Fe3Ga3N4Cl4 (Imm2)

The starting structure is that of Fe3O4 (Fd-3m), with O replaced by equal parts of N and Cl and half of the Fe replaced by Ga in one ordered arrangement.

How was it computed?
Structure relaxed by PBEsol in the program VASP. Relaxed separately: the machine-learned potential MACE-MPA-0.

Computing times, on virtual CPUs of a shared server
Method | k-points | One run
PBEsol (VASP) | 6×6×6 | 3.2 min on 12 CPUs
MACE-MPA-0 | n/a | under 1 s on 1 CPU
One run is the wall time to compute the 14-atom cell from scratch, at fixed geometry with those k-points, plus any analysis of its bands, orbitals and charges, which differs between methods.

A machine-learned potential finds that this structure, once disturbed, distorts and gains at least 5 meV per atom. The density of states is a broadened average over interpolated bands, and can be 20% or more from the value at the Fermi level itself. The spins were started parallel, and another order may lie lower.

What does the calculation predict?
Property | Method and value
Formation energy (eV/atom) | PBEsol gives −0.278, MACE-MPA-0 gives −0.260
Spin moment per atom (μB) | PBEsol gives 0.82
Volume per atom (Å³) | PBEsol gives 14.40, MACE-MPA-0 gives 15.16
Bulk modulus (GPa) | MACE-MPA-0 gives 81
Density of states within 0.4 eV of E_F (states/eV per atom) | PBEsol gives 0.48

It has no band gap in PBEsol, and the states at the Fermi level are mainly Fe d.

What is known of its stability?
At 0 K, MACE-MPA-0 finds no imaginary vibration at the zone centre.

Where are the atoms?
{"space_group": "Imm2 (No. 44)", "abc_angstrom": [6.396, 6.478, 9.733], "angles": [90, 90, 90], "sites": [["N", "4c", 0.217, 0, 0.1239], ["N", "4d", 0, 0.2699, 0.3656], ["Cl", "4c", 0.2572, 0, 0.6108], ["Cl", "4d", 0, 0.2409, 0.8554], ["Fe", "4c", 0.3136, 0, 0.9352], ["Fe", "2b", 0.5, 0, 0.1867], ["Ga", "2a", 0, 0, 0.4377], ["Ga", "4d", 0, 0.2062, 0.1719]]}